Relaxed structures: Sc3RhGaAl2Ge2

In Sc3RhGaAl2Ge2, a fraction x of the Ge atoms was replaced by Sn. Every composition used one cell of 9 atoms with 2 of these sites, and the atoms and the lattice relaxed.

Sc3RhGaAl2Ge2 (Amm2), relaxed in PBEsol:
{"group": "Amm2", "cell": {"a": 4.023, "b": 11.438, "c": 6.637}, "sites": [["Al", "4e", 0.5, 0.118, 0.7058], ["Ga", "2b", 0.5, 0, 0.3455], ["Ge", "4e", 0.5, 0.1679, 0.0854], ["Rh", "2a", 0, 0, 0.5907], ["Sc", "2a", 0, 0, 0.003], ["Sc", "4d", 0, 0.2067, 0.3783]]}

Sc3RhGaAl2Ge2 (Amm2), relaxed in HSE06:
{"group": "Amm2", "cell": {"a": 4.056, "b": 11.483, "c": 6.669}, "sites": [["Al", "4e", 0.5, 0.1174, 0.7052], ["Ga", "2b", 0.5, 0, 0.3467], ["Ge", "4e", 0.5, 0.168, 0.0854], ["Rh", "2a", 0, 0, 0.5914], ["Sc", "2a", 0, 0, 0.0015], ["Sc", "4d", 0, 0.2066, 0.3788]]}

Sc3RhGaAl2Ge2 (Amm2), relaxed in HSE12:
{"group": "Amm2", "cell": {"a": 4.054, "b": 11.461, "c": 6.655}, "sites": [["Al", "4e", 0.5, 0.1174, 0.7051], ["Ga", "2b", 0.5, 0, 0.3467], ["Ge", "4e", 0.5, 0.1679, 0.0855], ["Rh", "2a", 0, 0, 0.5914], ["Sc", "2a", 0, 0, 0.0017], ["Sc", "4d", 0, 0.2068, 0.3787]]}

Sc3RhGaAl2SnGe (Pm), relaxed in PBEsol:
{"group": "Pm", "cell": {"a": 6.758, "b": 4.065, "c": 6.769, "beta": 119.73}, "sites": [["Al", "1b", 0.1762, 0.5, 0.4015], ["Al", "1b", 0.4231, 0.5, 0.1873], ["Ga", "1b", 0.6424, 0.5, 0.6543], ["Ge", "1b", 0.7471, 0.5, 0.0828], ["Rh", "1a", 0.4094, 0, 0.4096], ["Sc", "1a", 0.4279, 0, 0.8258], ["Sc", "1a", 0.8144, 0, 0.402], ["Sc", "1a", 0.9997, 0, 0.0118], ["Sn", "1b", 0.0813, 0.5, 0.7465]]}

Sc3RhGaAl2SnGe (Pm), relaxed in HSE06:
{"group": "Pm", "cell": {"a": 6.789, "b": 4.098, "c": 6.801, "beta": 119.68}, "sites": [["Al", "1b", 0.1776, 0.5, 0.4022], ["Al", "1b", 0.4225, 0.5, 0.188], ["Ga", "1b", 0.6416, 0.5, 0.6527], ["Ge", "1b", 0.7471, 0.5, 0.083], ["Rh", "1a", 0.4088, 0, 0.409], ["Sc", "1a", 0.0022, 0, 0.0135], ["Sc", "1a", 0.427, 0, 0.8244], ["Sc", "1a", 0.8135, 0, 0.4024], ["Sn", "1b", 0.0815, 0.5, 0.7465]]}

Sc3RhGaAl2SnGe (Pm), relaxed in HSE12:
{"group": "Pm", "cell": {"a": 6.777, "b": 4.096, "c": 6.788, "beta": 119.68}, "sites": [["Al", "1b", 0.1777, 0.5, 0.4023], ["Al", "1b", 0.4225, 0.5, 0.1881], ["Ga", "1b", 0.6416, 0.5, 0.6528], ["Ge", "1b", 0.747, 0.5, 0.0828], ["Rh", "1a", 0.4089, 0, 0.4091], ["Sc", "1a", 0.002, 0, 0.0133], ["Sc", "1a", 0.4267, 0, 0.8246], ["Sc", "1a", 0.8139, 0, 0.4023], ["Sn", "1b", 0.0813, 0.5, 0.7465]]}

Sc3RhGaAl2Sn2 (Amm2), relaxed in PBEsol:
{"group": "Amm2", "cell": {"a": 4.11, "b": 11.962, "c": 6.954}, "sites": [["Al", "4e", 0.5, 0.1127, 0.7003], ["Ga", "2b", 0.5, 0, 0.3581], ["Rh", "2a", 0, 0, 0.5903], ["Sc", "2a", 0, 0, 0.9809], ["Sc", "4d", 0, 0.196, 0.3885], ["Sn", "4e", 0.5, 0.1672, 0.0857]]}

Sc3RhGaAl2Sn2 (Amm2), relaxed in HSE06:
{"group": "Amm2", "cell": {"a": 4.144, "b": 12.022, "c": 6.995}, "sites": [["Al", "4e", 0.5, 0.1122, 0.6998], ["Ga", "2b", 0.5, 0, 0.3592], ["Rh", "2a", 0, 0, 0.5907], ["Sc", "2a", 0, 0, 0.9785], ["Sc", "4d", 0, 0.1954, 0.3894], ["Sn", "4e", 0.5, 0.1674, 0.0856]]}
